Relaxed structures: TiCuAl4

In TiCuAl4, every Ti atom was replaced by Mo or W. Each began in the structure of TiCuAl4, and the atoms and the lattice relaxed within its symmetry.

TiCuAl4 (I4/mmm), relaxed in LDA (VASP):
{"group": "I4/mmm", "cell": {"a": 6.27, "c": 5.427}, "sites": [["Al", "8f", 0.25, 0.25, 0.25], ["Cu", "2a", 0, 0, 0], ["Ti", "2b", 0, 0, 0.5]]}

TiCuAl4 (I4/mmm), relaxed in OFR2 (VASP):
{"group": "I4/mmm", "cell": {"a": 6.332, "c": 5.461}, "sites": [["Al", "8f", 0.25, 0.25, 0.25], ["Cu", "2a", 0, 0, 0], ["Ti", "2b", 0, 0, 0.5]]}

TiCuAl4 (I4/mmm), relaxed in SCAN (GPAW):
{"group": "I4/mmm", "cell": {"a": 6.357, "c": 5.453}, "sites": [["Al", "8f", 0.25, 0.25, 0.25], ["Cu", "2a", 0, 0, 0], ["Ti", "2b", 0, 0, 0.5]]}

TiCuAl4 (I4/mmm), relaxed in WC (SIESTA):
{"group": "I4/mmm", "cell": {"a": 6.344, "c": 5.49}, "sites": [["Al", "8f", 0.25, 0.25, 0.25], ["Cu", "2a", 0, 0, 0], ["Ti", "2b", 0, 0, 0.5]]}

MoCuAl4 (I4/mmm), relaxed in LDA (VASP):
{"group": "I4/mmm", "cell": {"a": 6.112, "c": 5.468}, "sites": [["Al", "8f", 0.25, 0.25, 0.25], ["Cu", "2a", 0, 0, 0], ["Mo", "2b", 0, 0, 0.5]]}

MoCuAl4 (I4/mmm), relaxed in OFR2 (VASP):
{"group": "I4/mmm", "cell": {"a": 6.151, "c": 5.501}, "sites": [["Al", "8f", 0.25, 0.25, 0.25], ["Cu", "2a", 0, 0, 0], ["Mo", "2b", 0, 0, 0.5]]}

MoCuAl4 (I4/mmm), relaxed in SCAN (GPAW):
{"group": "I4/mmm", "cell": {"a": 6.145, "c": 5.504}, "sites": [["Al", "8f", 0.25, 0.25, 0.25], ["Cu", "2a", 0, 0, 0], ["Mo", "2b", 0, 0, 0.5]]}

MoCuAl4 (I4/mmm), relaxed in WC (SIESTA):
{"group": "I4/mmm", "cell": {"a": 6.179, "c": 5.523}, "sites": [["Al", "8f", 0.25, 0.25, 0.25], ["Cu", "2a", 0, 0, 0], ["Mo", "2b", 0, 0, 0.5]]}

WCuAl4 (I4/mmm), relaxed in PBEsol (our DFT code):
{"group": "I4/mmm", "cell": {"a": 6.178, "c": 5.494}, "sites": [["Al", "8f", 0.25, 0.25, 0.25], ["Cu", "2a", 0, 0, 0], ["W", "2b", 0, 0, 0.5]]}

WCuAl4 (I4/mmm), relaxed in LDA (VASP):
{"group": "I4/mmm", "cell": {"a": 6.137, "c": 5.463}, "sites": [["Al", "8f", 0.25, 0.25, 0.25], ["Cu", "2a", 0, 0, 0], ["W", "2b", 0, 0, 0.5]]}

WCuAl4 (I4/mmm), relaxed in OFR2 (VASP):
{"group": "I4/mmm", "cell": {"a": 6.172, "c": 5.494}, "sites": [["Al", "8f", 0.25, 0.25, 0.25], ["Cu", "2a", 0, 0, 0], ["W", "2b", 0, 0, 0.5]]}

WCuAl4 (I4/mmm), relaxed in SCAN (GPAW):
{"group": "I4/mmm", "cell": {"a": 6.156, "c": 5.49}, "sites": [["Al", "8f", 0.25, 0.25, 0.25], ["Cu", "2a", 0, 0, 0], ["W", "2b", 0, 0, 0.5]]}

WCuAl4 (I4/mmm), relaxed in WC (SIESTA):
{"group": "I4/mmm", "cell": {"a": 6.205, "c": 5.518}, "sites": [["Al", "8f", 0.25, 0.25, 0.25], ["Cu", "2a", 0, 0, 0], ["W", "2b", 0, 0, 0.5]]}

MoCuAl4 (I4/mmm), held on the lattice of TiCuAl4, relaxed in r2SCAN (our DFT code):
{"group": "I4/mmm", "cell": {"a": 6.367, "c": 5.467}, "sites": [["Al", "8f", 0.25, 0.25, 0.25], ["Cu", "2a", 0, 0, 0], ["Mo", "2b", 0, 0, 0.5]]}

MoCuAl4 (I4/mmm), held on the lattice of TiCuAl4, relaxed in PBEsol (our DFT code):
{"group": "I4/mmm", "cell": {"a": 6.325, "c": 5.465}, "sites": [["Al", "8f", 0.25, 0.25, 0.25], ["Cu", "2a", 0, 0, 0], ["Mo", "2b", 0, 0, 0.5]]}

MoCuAl4 (I4/mmm), held on the lattice of TiCuAl4, relaxed in LDA (VASP):
{"group": "I4/mmm", "cell": {"a": 6.27, "c": 5.427}, "sites": [["Al", "8f", 0.25, 0.25, 0.25], ["Cu", "2a", 0, 0, 0], ["Mo", "2b", 0, 0, 0.5]]}

MoCuAl4 (I4/mmm), held on the lattice of TiCuAl4, relaxed in OFR2 (VASP):
{"group": "I4/mmm", "cell": {"a": 6.333, "c": 5.461}, "sites": [["Al", "8f", 0.25, 0.25, 0.25], ["Cu", "2a", 0, 0, 0], ["Mo", "2b", 0, 0, 0.5]]}

MoCuAl4 (I4/mmm), held on the lattice of TiCuAl4, relaxed in SCAN (GPAW):
{"group": "I4/mmm", "cell": {"a": 6.357, "c": 5.453}, "sites": [["Al", "8f", 0.25, 0.25, 0.25], ["Cu", "2a", 0, 0, 0], ["Mo", "2b", 0, 0, 0.5]]}

MoCuAl4 (I4/mmm), held on the lattice of TiCuAl4, relaxed in WC (SIESTA):
{"group": "I4/mmm", "cell": {"a": 6.344, "c": 5.49}, "sites": [["Al", "8f", 0.25, 0.25, 0.25], ["Cu", "2a", 0, 0, 0], ["Mo", "2b", 0, 0, 0.5]]}
